Relaxed structures: ZrTiS3Se

In ZrTiS3Se, a fraction x of the Ti atoms was replaced by Sn. Every composition used one cell of 12 atoms with 2 of these sites, and the atoms and the lattice relaxed.

ZrTiS3Se (Cm), relaxed in r2SCAN+D3(BJ) (our DFT code):
{"group": "Cm", "cell": {"a": 6.198, "b": 3.58, "c": 11.715, "beta": 90.01}, "sites": [["S", "2a", 0.0002, 0, 0.63], ["S", "2a", 0.3331, 0, 0.8797], ["S", "2a", 0.3334, 0, 0.3768], ["Se", "2a", 0.4999, 0.5, 0.1211], ["Ti", "2a", 0.1668, 0.5, 0.989], ["Zr", "2a", 0.1666, 0.5, 0.5034]]}

ZrTiS3Se (Cm), relaxed in rVV10 (our DFT code):
{"group": "Cm", "cell": {"a": 6.258, "b": 3.615, "c": 11.745, "beta": 90.0}, "sites": [["S", "2a", 0.0001, 0, 0.3687], ["S", "2a", 0.3333, 0, 0.1217], ["S", "2a", 0.3334, 0, 0.6244], ["Se", "2a", 0.0001, 0, 0.8765], ["Ti", "2a", 0.1663, 0.5, 0.0122], ["Zr", "2a", 0.1667, 0.5, 0.4965]]}

ZrTiS3Se (Cm), relaxed in HSE06+D3(BJ) (our DFT code):
{"group": "Cm", "cell": {"a": 6.107, "b": 3.528, "c": 11.297, "beta": 90.07}, "sites": [["S", "2a", 0.3336, 0, 0.1244], ["S", "2a", 0.3336, 0, 0.629], ["S", "2a", 0.4998, 0.5, 0.3654], ["Se", "2a", 0.4998, 0.5, 0.8739], ["Ti", "2a", 0.1666, 0.5, 0.0102], ["Zr", "2a", 0.1667, 0.5, 0.4971]]}

ZrTiS3Se (Cm), relaxed in LDA (CP2K):
{"group": "Cm", "cell": {"a": 6.044, "b": 3.489, "c": 11.308, "beta": 90.03}, "sites": [["S", "2a", "1/6", 0.5, 0.6291], ["S", "2a", 0.1668, 0.5, 0.1258], ["S", "2a", 0.4998, 0.5, 0.3639], ["Se", "2a", 0, 0, 0.873], ["Ti", "2a", 0.3334, 0, 0.0118], ["Zr", "2a", 0.3333, 0, 0.4965]]}

Zr2TiSnS6Se2 (Cm), relaxed in rVV10 (our DFT code):
{"group": "Cm", "cell": {"a": 24.567, "b": 3.67, "c": 6.478, "beta": 105.15}, "sites": [["S", "2a", 0.063, 0.5, 0.9059], ["S", "2a", 0.0643, 0, 0.3903], ["S", "2a", 0.1862, 0.5, 0.6844], ["S", "2a", 0.1865, 0, 0.1864], ["S", "2a", 0.309, 0.5, 0.1421], ["S", "2a", 0.3098, 0, 0.6445], ["Se", "2a", 0.4357, 0, 0.3963], ["Se", "2a", 0.4385, 0.5, 0.9671], ["Sn", "2a", 0.4971, 0.5, 0.6726], ["Ti", "2a", 0.0143, 0.5, 0.1819], ["Zr", "2a", 0.2473, 0, 0.9137], ["Zr", "2a", 0.2483, 0.5, 0.4149]]}

Zr2TiSnS6Se2 (Cm), relaxed in BEEF-vdW (VASP):
{"group": "Cm", "cell": {"a": 26.341, "b": 3.667, "c": 6.455, "beta": 104.11}, "sites": [["S", "2a", 0.0583, 0.5, 0.8968], ["S", "2a", 0.0591, 0, 0.3846], ["S", "2a", 0.1911, 0.5, 0.6914], ["S", "2a", 0.1913, 0, 0.1922], ["S", "2a", 0.3044, 0.5, 0.1396], ["S", "2a", 0.3047, 0, 0.6406], ["Se", "2a", 0.441, 0, 0.4037], ["Se", "2a", 0.4437, 0.5, 0.9696], ["Sn", "2a", 0.4977, 0.5, 0.6713], ["Ti", "2a", 0.0131, 0.5, 0.1781], ["Zr", "2a", 0.2476, 0, 0.9157], ["Zr", "2a", 0.248, 0.5, 0.4163]]}

Zr2TiSnS6Se2 (Cm), relaxed in HSE06+D3(BJ) (our DFT code):
{"group": "Cm", "cell": {"a": 23.607, "b": 3.596, "c": 6.282, "beta": 104.98}, "sites": [["S", "2a", 0.0636, 0, 0.7396], ["S", "2a", 0.0646, 0.5, 0.2268], ["S", "2a", 0.1847, 0.5, 0.6886], ["S", "2a", 0.185, 0, 0.1874], ["S", "2a", 0.3119, 0.5, 0.4774], ["S", "2a", 0.3124, 0, 0.9765], ["Se", "2a", 0.4354, 0, 0.4543], ["Se", "2a", 0.437, 0.5, 0.914], ["Sn", "2a", 0.4997, 0.5, 0.3263], ["Ti", "2a", 0.009, 0.5, 0.8445], ["Zr", "2a", 0.248, 0, 0.5822], ["Zr", "2a", 0.2488, 0.5, 0.0824]]}

Zr2TiSnS6Se2 (Cm), relaxed in LDA (CP2K):
{"group": "Cm", "cell": {"a": 23.733, "b": 3.554, "c": 6.268, "beta": 105.25}, "sites": [["S", "2a", 0.0649, 0.5, 0.2212], ["S", "2a", 0.0656, 0, 0.739], ["S", "2a", 0.1841, 0.5, 0.6868], ["S", "2a", 0.1843, 0, 0.1854], ["S", "2a", 0.3107, 0.5, 0.4765], ["S", "2a", 0.3113, 0, 0.9755], ["Se", "2a", 0.4349, 0, 0.4709], ["Se", "2a", 0.4375, 0.5, 0.912], ["Sn", "2a", 0.4988, 0.5, 0.3251], ["Ti", "2a", 0.0128, 0.5, 0.8456], ["Zr", "2a", 0.2471, 0, 0.5808], ["Zr", "2a", 0.248, 0.5, 0.0812]]}

ZrSnS3Se (P3m1), relaxed in rVV10 (our DFT code):
{"group": "P3m1", "cell": {"a": 3.762, "c": 11.875}, "sites": [["S", "1a", 0, 0, 0.3826], ["S", "1a", 0, 0, 0.8665], ["S", "1b", "1/3", "2/3", 0.6239], ["Se", "1b", "1/3", "2/3", 0.1312], ["Sn", "1c", "2/3", "1/3", 0.9922], ["Zr", "1c", "2/3", "1/3", 0.5036]]}

ZrSnS3Se (started in P3m1), relaxed in BEEF-vdW (VASP):
{"group": "Cm", "cell": {"a": 6.496, "b": 3.751, "c": 12.861, "beta": 90.0}, "sites": [["S", "2a", 0.0001, 0, 0.3862], ["S", "2a", 0.3333, 0, 0.1222], ["S", "2a", 0.3334, 0, 0.6076], ["Se", "2a", 0.4999, 0.5, 0.88], ["Sn", "2a", 0.1666, 0.5, 0.0074], ["Zr", "2a", 0.1667, 0.5, 0.4966]]}

ZrSnS3Se (P3m1), relaxed in HSE06+D3(BJ) (our DFT code):
{"group": "P3m1", "cell": {"a": 3.661, "c": 11.514}, "sites": [["S", "1a", 0, 0, 0.3787], ["S", "1a", 0, 0, 0.8673], ["S", "1b", "1/3", "2/3", 0.6268], ["Se", "1b", "1/3", "2/3", 0.1314], ["Sn", "1c", "2/3", "1/3", 0.9928], ["Zr", "1c", "2/3", "1/3", 0.503]]}
